Relaxed structures: ScIn4N5

One point defect at a time was put into ScIn4N5: N vacancy (site 2 of 5); In vacancy (site 4 of 4); N interstitial. The perfect cell has 30 atoms. Its lattice was held, and the atoms relaxed.

ScIn4N5 (Cm), relaxed in r2SCAN:
{"group": "Cm", "cell": {"a": 11.658, "b": 3.523, "c": 8.604, "beta": 119.63}, "sites": [["In", "2a", 0.0985, 0.5, 0.3969], ["In", "2a", 0.2024, 0, 0.8018], ["In", "2a", 0.2987, 0.5, 0.1987], ["In", "2a", 0.4011, 0, 0.6036], ["N", "2a", 0.1012, 0.5, 0.6496], ["N", "2a", 0.1942, 0, 0.0483], ["N", "2a", 0.3007, 0.5, 0.4513], ["N", "2a", 0.4058, 0, 0.8591], ["N", "2a", 0.4984, 0.5, 0.2421], ["Sc", "2a", 0.4991, 0.5, 0.9986]]}

A neutral N vacancy (site 2 of 5) in ScIn4N5 (Cm), 30-atom cell, spin-polarized, relaxed in r2SCAN:
29
Lattice="-5.8289 -5.2852 0.006 -5.8289 5.2852 0.006 4.2468 0 -7.4834" pbc="T T T"
N 0.437 -1.762 -7.108
N -5.395 -0.002 -7.12
N 0.434 1.764 -7.126
In -4.784 -1.762 -5.989
In 1.047 -0.009 -5.991
In -4.781 1.77 -5.985
N -2.642 -1.762 -5.672
N 3.212 0.007 -5.714
N -2.617 1.755 -5.708
In -2.106 -3.517 -4.504
In -2.106 -0.006 -4.504
In -2.112 3.523 -4.529
N -5.819 -1.762 -4.096
N 0.021 -0.013 -4.086
N -5.808 1.775 -4.08
In -5.276 -3.519 -2.963
In -5.276 -0.004 -2.963
In -5.325 3.523 -2.844
N -3.144 -3.497 -2.609
N -3.144 -0.026 -2.609
N -3.132 3.523 -2.639
In -8.481 0.005 -1.485
In -2.652 1.757 -1.491
In -2.505 -1.762 -1.418
N -6.339 -3.534 -1.049
N -6.339 0.011 -1.049
Sc -5.85 -1.762 -0.006
Sc -0.026 0.035 -0.049
Sc -5.855 1.726 -0.043

A neutral N vacancy (site 2 of 5) in ScIn4N5 (Cm), 30-atom cell, spin-polarized, relaxed in PBEsol:
29
Lattice="-5.8108 -5.2694 0.0073 -5.8108 5.2694 0.0073 4.2354 0 -7.4572" pbc="T T T"
N 0.463 -1.756 -7.103
N -5.384 -0.004 -7.092
N 0.427 1.76 -7.1
In -4.771 -1.756 -5.96
In 1.045 -0.008 -5.972
In -4.766 1.765 -5.964
N -2.63 -1.756 -5.662
N 3.2 -0.001 -5.699
N -2.611 1.758 -5.692
In -2.101 -3.511 -4.496
In -2.101 -0.002 -4.496
In -2.112 3.513 -4.502
N -5.806 -1.756 -4.072
N 0.02 -0.011 -4.071
N -5.79 1.767 -4.063
In -5.256 -3.508 -2.945
In -5.256 -0.005 -2.945
In -5.328 3.513 -2.845
N -3.126 -3.49 -2.601
N -3.126 -0.023 -2.601
N -3.151 3.513 -2.616
In -8.451 0.004 -1.47
In -2.64 1.752 -1.477
In -2.485 -1.756 -1.436
N -6.314 -3.519 -1.034
N -6.314 0.006 -1.034
Sc -5.833 -5.225 -0.031
Sc -5.821 -1.756 -0.006
Sc -5.833 1.712 -0.031

A neutral In vacancy (site 4 of 4) in ScIn4N5 (Cm), 30-atom cell, spin-polarized, relaxed in r2SCAN:
29
Lattice="-5.8289 -5.2852 0.006 -5.8289 5.2852 0.006 4.2468 0 -7.4834" pbc="T T T"
N 0.483 -1.772 -7.121
N -5.374 0 -7.115
N 0.483 1.772 -7.121
In 1.072 0 -6.059
In -4.78 -1.74 -5.979
In -4.78 1.74 -5.979
N -2.683 -1.912 -5.775
N -2.683 1.912 -5.775
N 3.209 0 -5.672
In -2.134 -3.511 -4.503
In -2.134 3.511 -4.503
N -5.84 -1.755 -4.105
N 0.302 0 -4.067
N -5.84 1.755 -4.105
In -5.347 0 -2.984
In -5.299 -3.475 -2.95
In -5.299 3.475 -2.95
N -3.163 -3.527 -2.614
N -3.163 3.527 -2.614
N -3.299 0 -2.356
In -2.593 -1.814 -1.46
In -8.476 0 -1.468
In -2.593 1.814 -1.46
N -6.311 -3.515 -1.058
N -6.357 0 -1.07
N -6.311 3.515 -1.058
Sc -5.825 -1.74 -0.012
Sc -0.011 0 -0.016
Sc -5.825 1.74 -0.012

A neutral In vacancy (site 4 of 4) in ScIn4N5 (Cm), 30-atom cell, spin-polarized, relaxed in PBEsol:
29
Lattice="-5.8108 -5.2694 0.0073 -5.8108 5.2694 0.0073 4.2354 0 -7.4572" pbc="T T T"
N 0.482 -1.766 -7.092
N -5.359 0 -7.084
N 0.482 1.766 -7.092
In -4.767 -1.736 -5.954
In 1.059 0 -6.019
In -4.767 1.736 -5.954
N -2.675 -1.925 -5.765
N -2.675 1.925 -5.765
N 3.2 0 -5.655
In -2.123 -3.506 -4.481
In -2.123 3.506 -4.481
N -5.819 -1.749 -4.082
N 0.267 0 -4.056
N -5.819 1.749 -4.082
In -5.306 0 -2.96
In -5.285 -3.482 -2.945
In -5.285 3.482 -2.945
N -3.15 -3.515 -2.599
N -3.15 3.515 -2.599
N -3.267 0 -2.374
In -2.587 -1.789 -1.46
In -8.447 0 -1.458
In -2.587 1.789 -1.46
N -6.336 0 -1.055
N -6.288 -3.506 -1.048
N -6.288 3.506 -1.048
Sc -5.805 -1.74 -0.018
Sc -0.014 0 -0.017
Sc -5.805 1.74 -0.018

A neutral N interstitial in ScIn4N5 (Cm), 30-atom cell, spin-polarized, relaxed in r2SCAN:
31
Lattice="-5.8289 -5.2852 0.006 -5.8289 5.2852 0.006 4.2468 0 -7.4834" pbc="T T T"
Sc -1.555 -5.201 -7.477
Sc -1.468 1.535 -7.262
N 0.491 -1.721 -7.144
N -5.316 0.063 -7.135
N 0.594 1.787 -7.118
In -4.78 -1.705 -6.018
In 1.146 0.031 -6.049
In -4.747 1.8 -6.024
N -2.639 -1.703 -5.671
N -2.592 -5.236 -5.649
N -2.66 1.776 -5.567
In -2.148 -3.46 -4.528
In -2.152 0.014 -4.464
In -2.098 3.567 -4.527
N -0.004 0.11 -4.233
N -5.858 1.824 -4.155
N -5.813 -1.698 -4.124
In -5.247 3.619 -3.198
In -5.338 -3.482 -2.997
In -5.371 0.087 -2.993
N -3.192 -3.498 -2.651
N -3.261 0.118 -2.647
N -3.186 3.596 -2.643
In -2.849 -1.685 -1.596
N -0.727 -1.184 -1.518
In -8.456 0.052 -1.489
In -2.624 1.835 -1.512
N -6.332 -3.416 -1.09
N -6.339 0 -1.064
N -6.077 3.324 -0.531
Sc -5.845 -1.741 -0.008

A neutral N interstitial in ScIn4N5 (Cm), 30-atom cell, spin-polarized, relaxed in PBEsol:
31
Lattice="-5.8108 -5.2694 0.0073 -5.8108 5.2694 0.0073 4.2354 0 -7.4572" pbc="T T T"
Sc -1.547 -5.183 -7.444
Sc -1.46 1.526 -7.231
N 0.485 -1.714 -7.122
N -5.302 0.062 -7.107
N 0.592 1.786 -7.094
In -4.765 -1.699 -5.993
In 1.143 0.031 -6.033
In -4.733 1.797 -6.004
N -2.629 -1.697 -5.656
N -2.582 -5.221 -5.631
N -2.653 1.777 -5.55
In -2.142 -3.448 -4.515
In -2.146 0.015 -4.455
In -2.089 3.557 -4.508
N -0.005 0.113 -4.219
N -5.792 -1.693 -4.103
N -5.84 1.818 -4.14
In -5.226 3.609 -3.195
In -5.32 -3.472 -2.98
In -5.353 0.089 -2.978
N -3.179 -3.491 -2.642
N -3.246 0.123 -2.64
N -3.175 3.586 -2.631
In -2.848 -1.679 -1.597
N -0.72 -1.196 -1.503
In -8.427 0.052 -1.478
In -2.612 1.831 -1.503
N -6.308 -3.413 -1.078
N -6.317 -0.001 -1.054
N -6.055 3.311 -0.519
Sc -5.828 -1.736 -0.008
